Trigonal ZrTaSnTe6 from first principles

This crystal was modelled from ZrTaSnSe6 (P3m1; itself made from SnSe2 by substitution) by replacing Se by Te.

Method
We optimised the atoms and lattice with plane-wave r2SCAN+D3(BJ) in our DFT code, keeping the symmetry. We then ran SOGGA (VASP) on the result. For comparison we relaxed it with the hybrid HSE06+D3(BJ) (our DFT code) and rVV10 (our DFT code).

Computing times, on virtual CPUs of a shared AMD EPYC server
Method | k-points | One run
r2SCAN+D3(BJ) (our DFT code) | 9×9×2 | 91 s on 1 CPU
rVV10 (our DFT code) | 9×9×2 | 57 s on 1 CPU
SOGGA (VASP) | 9×9×2 | not given
r2SCAN (our DFT code) | 9×9×2 | 70 s on 2 CPUs
HSE12s+SOC (our DFT code) | 9×9×2 | 6.8 min on 16 CPUs
HSE06+D3(BJ) (our DFT code) | 9×9×2 | 96 s on 8 CPUs
One run is the wall time to compute the 9-atom cell from scratch, at fixed geometry with those k-points, plus any analysis of its bands, orbitals and charges, which differs between methods.

HSE06+D3(BJ) (our DFT code): In tests on layered crystals, this functional made a layer's own lattice about 1% too small, and put the layers about 3% too close. HSE06+D3(BJ) tends to make a metal's bands too wide and its moments too large, so a GGA is often nearer to measurement. SOGGA is a GGA for solids, which keeps the gradient expansion to second order. The density of states is a broadened average over interpolated bands, and can be 20% or more from the value at the Fermi level itself.

Structure
Trigonal, P3m1 (No. 156), with a = 3.936 Å, c = 20.241 Å
Te 1c (2/3, 1/3, 0.2460), 1b (1/3, 2/3, 0.0856), 1c (2/3, 1/3, 0.5838), 1b (1/3, 2/3, 0.4249), 1c (2/3, 1/3, 0.9085), 1b (1/3, 2/3, 0.7512)
Zr 1a (0, 0, 0.9972)
Sn 1a (0, 0, 0.3353)
Ta 1a (0, 0, 0.6676)

Properties
Property | r2SCAN+D3(BJ) | HSE06+D3(BJ) | rVV10 | SOGGA
Formation energy (eV/atom) | −0.492 | −0.492 | −0.346 | n/a
Volume per atom (Å³) | 30.17 | 27.28 | 31.11 | n/a
Bulk modulus (GPa) | n/a | 42 | 29 | n/a
Density of states at E_F (states/eV per atom) | 0.43 | 0.37 | 0.63 | 0.55
Shear modulus (GPa) | n/a | 26 | 13 | n/a
Highest phonon at Γ (cm⁻¹) | 227 | 248 | 209 | n/a

It has no band gap in r2SCAN+D3(BJ), and the states at the Fermi level are mainly Ta d and Te p. It has none in HSE12s+SOC or HSE06+D3(BJ) either.

Stability
At 0 K, r2SCAN+D3(BJ) finds no imaginary vibration at the zone centre.